Relaxed structures: CsBH4

In CsBH4, every Cs atom was replaced by Na, K or Rb. Each began in the structure of CsBH4, and the atoms and the lattice relaxed within its symmetry.

CsBH4 (F-43m), relaxed in HSE06 (VASP):
{"group": "F-43m", "cell": {"a": 7.363}, "sites": [["B", "4b", 0, 0, 0.5], ["Cs", "4a", 0, 0, 0], ["H", "16e", 0.0963, 0.0963, 0.4037]]}

CsBH4 (F-43m), relaxed in r2SCAN (VASP):
{"group": "F-43m", "cell": {"a": 7.323}, "sites": [["B", "4b", 0, 0, 0.5], ["Cs", "4a", 0, 0, 0], ["H", "16e", 0.0967, 0.0967, 0.4033]]}

CsBH4 (F-43m), relaxed in WC (GPAW):
{"group": "F-43m", "cell": {"a": 7.192}, "sites": [["B", "4b", 0, 0, 0.5], ["Cs", "4a", 0, 0, 0], ["H", "16e", 0.099, 0.099, 0.401]]}

NaBH4 (F-43m), relaxed in HSE06 (VASP):
{"group": "F-43m", "cell": {"a": 6.088}, "sites": [["B", "4b", 0, 0, 0.5], ["H", "16e", 0.1156, 0.1156, 0.3844], ["Na", "4a", 0, 0, 0]]}

NaBH4 (F-43m), relaxed in r2SCAN (VASP):
{"group": "F-43m", "cell": {"a": 6.017}, "sites": [["B", "4b", 0, 0, 0.5], ["H", "16e", 0.1167, 0.1167, 0.3833], ["Na", "4a", 0, 0, 0]]}

NaBH4 (F-43m), relaxed in WC (GPAW):
{"group": "F-43m", "cell": {"a": 5.978}, "sites": [["B", "4b", 0, 0, 0.5], ["H", "16e", 0.1183, 0.1183, 0.3817], ["Na", "4a", 0, 0, 0]]}

KBH4 (F-43m), relaxed in HSE06 (VASP):
{"group": "F-43m", "cell": {"a": 6.669}, "sites": [["B", "4b", 0, 0, 0.5], ["H", "16e", 0.106, 0.106, 0.394], ["K", "4a", 0, 0, 0]]}

KBH4 (F-43m), relaxed in PBEsol (Quantum ESPRESSO):
{"group": "F-43m", "cell": {"a": 6.555}, "sites": [["B", "4b", 0, 0, 0.5], ["H", "16e", 0.1086, 0.1086, 0.3914], ["K", "4a", 0, 0, 0]]}

KBH4 (F-43m), relaxed in r2SCAN (VASP):
{"group": "F-43m", "cell": {"a": 6.606}, "sites": [["B", "4b", 0, 0, 0.5], ["H", "16e", 0.1069, 0.1069, 0.3931], ["K", "4a", 0, 0, 0]]}

KBH4 (F-43m), relaxed in WC (GPAW):
{"group": "F-43m", "cell": {"a": 6.513}, "sites": [["B", "4b", 0, 0, 0.5], ["H", "16e", 0.109, 0.109, 0.391], ["K", "4a", 0, 0, 0]]}

RbBH4 (F-43m), relaxed in HSE06 (VASP):
{"group": "F-43m", "cell": {"a": 6.974}, "sites": [["B", "4b", 0, 0, 0.5], ["H", "16e", 0.1015, 0.1015, 0.3985], ["Rb", "4a", 0, 0, 0]]}

RbBH4 (F-43m), relaxed in PBEsol (Quantum ESPRESSO):
{"group": "F-43m", "cell": {"a": 6.851}, "sites": [["B", "4b", 0, 0, 0.5], ["H", "16e", 0.104, 0.104, 0.396], ["Rb", "4a", 0, 0, 0]]}

RbBH4 (F-43m), relaxed in r2SCAN (VASP):
{"group": "F-43m", "cell": {"a": 6.92}, "sites": [["B", "4b", 0, 0, 0.5], ["H", "16e", 0.1023, 0.1023, 0.3977], ["Rb", "4a", 0, 0, 0]]}

RbBH4 (F-43m), relaxed in WC (GPAW):
{"group": "F-43m", "cell": {"a": 6.825}, "sites": [["B", "4b", 0, 0, 0.5], ["H", "16e", 0.1042, 0.1042, 0.3958], ["Rb", "4a", 0, 0, 0]]}

RbBH4 (F-43m), held on the lattice of CsBH4, relaxed in HSE06 (VASP):
{"group": "F-43m", "cell": {"a": 7.363}, "sites": [["B", "4b", 0, 0, 0.5], ["H", "16e", 0.0965, 0.0965, 0.4035], ["Rb", "4a", 0, 0, 0]]}

RbBH4 (F-43m), held on the lattice of CsBH4, relaxed in PBEsol (Quantum ESPRESSO):
{"group": "F-43m", "cell": {"a": 7.217}, "sites": [["B", "4b", 0, 0, 0.5], ["H", "16e", 0.0991, 0.0991, 0.4009], ["Rb", "4a", 0, 0, 0]]}

RbBH4 (F-43m), held on the lattice of CsBH4, relaxed in r2SCAN (VASP):
{"group": "F-43m", "cell": {"a": 7.323}, "sites": [["B", "4b", 0, 0, 0.5], ["H", "16e", 0.097, 0.097, 0.403], ["Rb", "4a", 0, 0, 0]]}

RbBH4 (F-43m), held on the lattice of CsBH4, relaxed in WC (GPAW):
{"group": "F-43m", "cell": {"a": 7.193}, "sites": [["B", "4b", 0, 0, 0.5], ["H", "16e", 0.0992, 0.0992, 0.4008], ["Rb", "4a", 0, 0, 0]]}
